Relaxed structures: EuCoGe3

In EuCoGe3, every Co atom was replaced by Ni, Rh or Pt. Each began in the structure of EuCoGe3, and the atoms and the lattice relaxed within its symmetry.

EuNiGe3 (I4mm), spin-polarized, relaxed in rSCAN (VASP):
{"group": "I4mm", "cell": {"a": 4.325, "c": 9.797}, "sites": [["Eu", "2a", 0, 0, 0.0009], ["Ge", "2a", 0, 0, 0.5801], ["Ge", "4b", 0, 0.5, 0.2461], ["Ni", "2a", 0, 0, 0.3437]]}

EuRhGe3 (I4mm), spin-polarized, relaxed in PBEsol (VASP):
{"group": "I4mm", "cell": {"a": 4.362, "c": 9.998}, "sites": [["Eu", "2a", 0, 0, 0.0014], ["Ge", "2a", 0, 0, 0.5839], ["Ge", "4b", 0, 0.5, 0.2423], ["Rh", "2a", 0, 0, 0.347]]}

EuRhGe3 (I4mm), spin-polarized, relaxed in rSCAN (VASP):
{"group": "I4mm", "cell": {"a": 4.406, "c": 10.051}, "sites": [["Eu", "2a", 0, 0, 0.0009], ["Ge", "2a", 0, 0, 0.5839], ["Ge", "4b", 0, 0.5, 0.2428], ["Rh", "2a", 0, 0, 0.3464]]}

EuPtGe3 (I4mm), held on the lattice of EuCoGe3, spin-polarized, relaxed in PBEsol (VASP):
{"group": "I4mm", "cell": {"a": 4.242, "c": 9.765}, "sites": [["Eu", "2a", 0, 0, 0.9989], ["Ge", "2a", 0, 0, 0.5927], ["Ge", "4b", 0, 0.5, 0.2362], ["Pt", "2a", 0, 0, 0.3528]]}

EuPtGe3 (I4mm), held on the lattice of EuCoGe3, spin-polarized, relaxed in rSCAN (VASP):
{"group": "I4mm", "cell": {"a": 4.281, "c": 9.827}, "sites": [["Eu", "2a", 0, 0, 0.9981], ["Ge", "2a", 0, 0, 0.5927], ["Ge", "4b", 0, 0.5, 0.2369], ["Pt", "2a", 0, 0, 0.3523]]}
